Relaxed structures: GaAlSb2

In GaAlSb2, every Al atom was replaced by B or In. Each began in the structure of GaAlSb2, and the atoms and the lattice relaxed within its symmetry.

GaAlSb2 (P3m1), relaxed in LDA (VASP):
{"group": "P3m1", "cell": {"a": 4.295, "c": 7.084}, "sites": [["Al", "1a", 0, 0, 0], ["Ga", "1b", "1/3", "2/3", 0.5009], ["Sb", "1a", 0, 0, 0.3762], ["Sb", "1b", "1/3", "2/3", 0.8726]]}

GaBSb2 (P3m1), relaxed in LDA (VASP):
{"group": "P3m1", "cell": {"a": 3.941, "c": 6.651}, "sites": [["B", "1a", 0, 0, 0.0012], ["Ga", "1b", "1/3", "2/3", 0.507], ["Sb", "1a", 0, 0, 0.3439], ["Sb", "1b", "1/3", "2/3", 0.8977]]}

GaInSb2 (P3m1), relaxed in LDA (VASP):
{"group": "P3m1", "cell": {"a": 4.41, "c": 7.293}, "sites": [["Ga", "1b", "1/3", "2/3", 0.4994], ["In", "1a", 0, 0, 0.0032], ["Sb", "1a", 0, 0, 0.3868], ["Sb", "1b", "1/3", "2/3", 0.8605]]}
